Computed properties of Ba3Zn2P4 (C2/m)

The starting structure is a calculated one, made by putting other elements into a structure from the Materials Project or the Crystallography Open Database and relaxing it with the learned potential PET-OMat.

We optimised the atoms and lattice with plane-wave PBEsol in Quantum ESPRESSO, keeping the symmetry. We then ran the hybrid HSE06 (VASP) on the result. For comparison we relaxed it with the machine-learned potential PET-OMAD-S and r2SCAN (VASP).

Computing times, on virtual CPUs of a shared Intel Xeon server
Method | k-points | One run
PBEsol (Quantum ESPRESSO) | 6×4×6 | 2.3 min on 8 CPUs
r2SCAN (VASP) | 6×4×6 | not given
B1WC (VASP) | 4×2×4 | not given
HSE06 (VASP) | 4×2×4 | not given
PET-OMAD-S | n/a | under 1 s on 1 CPU
One run is the wall time to compute the 9-atom cell from scratch, at fixed geometry with those k-points, plus any analysis of its bands, orbitals and charges, which differs between methods.

The formation energy's elemental references include orthorhombic P.

The crystal is monoclinic (C2/m). Its primitive cell in extended XYZ format, in Å:
9
Lattice="0 4.3117 0 -2.7528 0 6.3718 8.1738 -2.1559 -0.0484" pbc="T T T"
P 2.941 0 0.958
P 2.48 2.156 5.365
P 7.072 0 2.054
P -1.651 2.156 4.269
Zn 5.303 0 0.234
Zn 0.118 2.156 6.089
Ba 0 0 0
Ba 0.778 0 3.69
Ba 4.643 2.156 2.633

Property | PBEsol | HSE06 | PET-OMAD-S | r2SCAN
Band gap (eV) | 0.00 | 0.16 | n/a | 0.00
Formation energy (eV/atom) | −0.869 | n/a | −0.856 | −1.010
Volume per atom (Å³) | 24.89 | n/a | 24.99 | 25.88
Bulk modulus (GPa) | 52 | n/a | 46 | n/a
Shear modulus (GPa) | 32 | n/a | 30 | n/a
Debye temperature from elasticity (K) | 289 | n/a | 277 | n/a

It has no band gap in PBEsol.

At 0 K, PBEsol finds no imaginary vibration at the zone centre.